Computed properties of C5H13Cl3N2Cd (P21)

C5H13Cl3N2Cd was built from C5H13Cl3N2Zn (P21) by replacing Zn by Cd.

VASP relaxed the cell in HSE06+D3, with PBE PAW potentials (H, C, N, Cl, Cd), a 520 eV cutoff, Gaussian smearing of 0.02 eV, 25% exact exchange screened at 0.2 1/Å, and energies, forces and stresses corrected to twice the k-points along each axis by r2SCAN's change. A copy was also relaxed with r2SCAN+D3(BJ) (our DFT code).

Computing times, on virtual CPUs of a shared AMD EPYC server
Method | k-points | One run
HSE06+D3 (VASP) | 3×3×2 | not given
r2SCAN+D3(BJ) (our DFT code) | 3×3×2 | 2.4 min on 1 CPU
HLE17 (VASP) | 3×3×2 | not given
LAK (VASP) | 3×3×2 | not given
DD-r2SCANH (VASP) | 2×2×1 | not given
One run is the wall time to compute the 48-atom cell from scratch, at fixed geometry with those k-points, plus any analysis of its bands, orbitals and charges, which differs between methods. One run of DD-r2SCANH (VASP) leaves out the run for its permittivity. Semilocal runs correct the energies, forces and stresses of HSE06+D3 (VASP) for a coarse k-mesh, and a single run's time leaves them out.

The formation energy's elemental references include diamond-cubic C. HSE06+D3 (VASP): In tests on layered crystals, this functional mostly had a layer's own lattice within 1%, but put the layers 2 to 3% too far apart. The HSE06+D3 k-mesh is coarse, which can put its gap about 0.05 eV off.

Band gap (eV): HSE06+D3 gives 5.86, r2SCAN+D3(BJ) gives 4.94
Formation energy (eV/atom): r2SCAN+D3(BJ) gives −0.429
Volume per atom (Å³): HSE06+D3 gives 11.46, r2SCAN+D3(BJ) gives 11.29

In HSE06+D3 the gap is indirect. The hybrid DD-r2SCANH in the program VASP disagrees on the band gap, giving 7.88 eV.

At 0 K, rVV10 in our DFT code finds no imaginary vibration at the zone centre.

Monoclinic, P21 (No. 4), with a = 6.975 Å, b = 8.269 Å, c = 9.846 Å, β = 104.4°
H 2a (0.235, 0.066, 0.950), 2a (0.021, 0.593, 0.113), 2a (0.345, 0.444, 0.783), 2a (0.545, 0.793, 0.116), 2a (0.689, 0.488, 0.402), 2a (0.436, 0.002, 0.777), 2a (0.225, 0.277, 0.591), 2a (0.028, 0.344, 0.764), 2a (0.158, 0.355, 0.944), 2a (0.564, 0.397, 0.633), 2a (0.542, 0.214, 0.537), 2a (0.335, 0.715, 0.282), 2a (0.015, 0.060, 0.653)
C 2a (0.121, 0.113, 0.862), 2a (0.314, 0.052, 0.696), 2a (0.347, 0.231, 0.674), 2a (0.148, 0.292, 0.845), 2a (0.542, 0.267, 0.639)
N 2a (0.127, 0.022, 0.735), 2a (0.335, 0.323, 0.802)
Cl 2a (0.700, 0.175, 0.023), 2a (0.153, 0.604, 0.572), 2a (0.289, 0.225, 0.234)
Cd 2a (0.948, 0.255, 0.242)